Tetragonal Ti4CoAu3 from first principles

Ti4CoAu3 was derived from Ti4MnAu3 (P4/mmm) by replacing Mn by Co.

How was it computed?
Structure relaxed by r2SCAN in the program VASP. Also run on that structure: v2-sregTM (VASP). Relaxed separately: PBEsol (VASP) and the machine-learned potential MACE-MPA-0.

Computing times, on virtual CPUs of a shared Intel Xeon server
Method | k-points | One run
r2SCAN (VASP) | 13×13×3 | not given
r2SCAN (GPAW) | 13×13×3 | 7.4 min on 8 CPUs
PBEsol (VASP) | 13×13×3 | not given
v2-sregTM (VASP) | 13×13×3 | not given
MACE-MPA-0 | n/a | under 1 s on 1 CPU
PBEsol+DMFT (w2dynamics) | 12×12×2 | not given
One run is the wall time to compute the 8-atom cell from scratch, at fixed geometry with those k-points, plus any analysis of its bands, orbitals and charges, which differs between methods. DMFT's k-points and times are for primitive cells, which can have fewer atoms, and one run covers its bands and all the iterations of its loop.

In a related crystal, the spin moment per atom still moved on a denser k-mesh. r2SCAN tends to overstate a metal's moments. v2-sregTM is a simplified and regularised form of Tao and Mo's meta-GGA. The density of states is a broadened average over interpolated bands, and can be 20% or more from the value at the Fermi level itself. The spins were started parallel, and another order may lie lower.

Where are the atoms?
The crystal is tetragonal (P4/mmm). Its primitive cell in extended XYZ format, in Å:
8
Lattice="2.9716 0 0 0 2.9716 0 0 0 14.5734" pbc="T T T"
Ti 0 0 1.498
Ti 0 0 13.075
Ti 0 0 5.351
Ti 0 0 9.223
Co 1.486 1.486 0
Au 1.486 1.486 7.287
Au 1.486 1.486 3.38
Au 1.486 1.486 11.194

What does the calculation predict?
Property | Method and value
Formation energy (eV/atom) | r2SCAN gives −0.417, PBEsol gives −0.395, MACE-MPA-0 gives −0.349
Spin moment per atom (μB) | r2SCAN gives 0.50, PBEsol gives 0.08, v2-sregTM gives 0.45
Volume per atom (Å³) | r2SCAN gives 16.09, PBEsol gives 15.37, MACE-MPA-0 gives 16.11
Bulk modulus (GPa) | MACE-MPA-0 gives 133
Density of states at E_F (states/eV per atom) | r2SCAN gives 0.77, PBEsol gives 1.25, v2-sregTM gives 0.94

It has no band gap in r2SCAN, and the states at the Fermi level are mainly Ti d. Dynamical mean-field theory (PBEsol+DMFT in w2dynamics; U = 7.3 eV and J = 0.88 eV on Co d; U = 3.7 eV and J = 0.57 eV on Ti d) describes the paramagnet at 600 K. Such results depend on U and J. The paramagnet is a Fermi liquid. It has a mass enhancement of 1.5 and no large unscreened d moment.

What is known of its stability?
At 0 K, MACE-MPA-0 finds it unstable, with imaginary vibration in a supercell of 32 atoms (down to 52i cm⁻¹).